Relaxed structures: Fe5Co3B8

The amount of C in Fe5Co3B8 was varied, by putting it in place of one B atom (site 6 of 8) in cells of 32 and 16 atoms. In each cell the atoms and the lattice relaxed.

Fe5Co3B8 (Pmm2), spin-polarized, relaxed in HSE06 (doubtful):
{"group": "Pmm2", "cell": {"a": 2.943, "b": 2.945, "c": 14.967}, "sites": [["B", "1a", 0, 0, 0.2842], ["B", "1a", 0, 0, 0.7767], ["B", "1b", 0, 0.5, 0.2171], ["B", "1b", 0, 0.5, 0.7132], ["B", "1c", 0.5, 0, 0.0383], ["B", "1c", 0.5, 0, 0.534], ["B", "1d", 0.5, 0.5, 0.4634], ["B", "1d", 0.5, 0.5, 0.9744], ["Co", "1b", 0, 0.5, 0.0727], ["Co", "1c", 0.5, 0, 0.6775], ["Co", "1d", 0.5, 0.5, 0.3214], ["Fe", "1a", 0, 0, 0.426], ["Fe", "1a", 0, 0, 0.9266], ["Fe", "1b", 0, 0.5, 0.5719], ["Fe", "1c", 0.5, 0, 0.1784], ["Fe", "1d", 0.5, 0.5, 0.824]]}

Fe5Co3B8 (Pmm2), spin-polarized, relaxed in HISS (doubtful):
{"group": "Pmm2", "cell": {"a": 2.941, "b": 2.942, "c": 15.063}, "sites": [["B", "1a", 0, 0, 0.2224], ["B", "1a", 0, 0, 0.7193], ["B", "1b", 0, 0.5, 0.4685], ["B", "1b", 0, 0.5, 0.9615], ["B", "1c", 0.5, 0, 0.2846], ["B", "1c", 0.5, 0, 0.7849], ["B", "1d", 0.5, 0.5, 0.0231], ["B", "1d", 0.5, 0.5, 0.5361], ["Co", "1b", 0, 0.5, 0.3233], ["Co", "1c", 0.5, 0, 0.9268], ["Co", "1d", 0.5, 0.5, 0.6789], ["Fe", "1a", 0, 0, 0.0716], ["Fe", "1a", 0, 0, 0.5736], ["Fe", "1b", 0, 0.5, 0.8235], ["Fe", "1c", 0.5, 0, 0.4279], ["Fe", "1d", 0.5, 0.5, 0.1741]]}

C substituting for B (site 6 of 8) in Fe5Co3B8 (Pmm2), 6.25% C, spin-polarized, relaxed in PBEsol:
32
Lattice="-2.8139 3.0005 0 -2.8139 -3.0005 0 2.8139 0 14.4383" pbc="T T T"
B -4.221 0.002 0.567
B -1.407 -0.002 0.567
Co -2.822 -1.5 1.013
Co -2.806 1.5 1.013
Fe -4.221 0.02 2.627
Fe -1.407 -0.02 2.627
B -2.819 -1.5 3.106
B -2.809 1.5 3.106
B -2.814 0 4.161
B 0 0 4.161
Co -1.407 1.5 4.611
Co -1.407 -1.5 4.673
Fe -2.814 0 6.212
Fe 0 0 6.212
C -1.407 -1.5 6.692
B -1.407 1.5 6.683
B -1.407 0.014 7.733
B 1.407 -0.014 7.733
Fe -0.039 -1.5 8.189
Fe 0.039 1.5 8.189
Co -1.407 0.021 9.806
Co 1.407 -0.021 9.806
B -0.013 -1.5 10.25
B 0.013 1.5 10.25
B -2.814 0 11.312
B 0 0 11.312
Fe -1.407 -1.5 11.825
Fe -1.407 1.5 11.836
Fe -2.814 0 13.425
Fe 0 0 13.425
B -1.407 -1.5 13.941
B -1.407 1.5 13.95

C substituting for B (site 6 of 8) in Fe5Co3B8 (Pmm2), 12.5% C, spin-polarized, relaxed in PBEsol (doubtful):
16
Lattice="2.8215 0 0 0 2.9982 0 0 0 14.3585" pbc="T T T"
B 1.411 0 0.569
Co 0 1.499 1.017
Fe 1.411 0 2.632
B 0 1.499 3.102
B 0 0 4.147
Co 1.411 1.499 4.656
Fe 0 0 6.185
C 1.411 1.499 6.652
B 1.411 0 7.68
Fe 0 1.499 8.108
Co 1.411 0 9.728
B 0 1.499 10.181
B 0 0 11.238
Fe 1.411 1.499 11.752
Fe 0 0 13.352
B 1.411 1.499 13.868
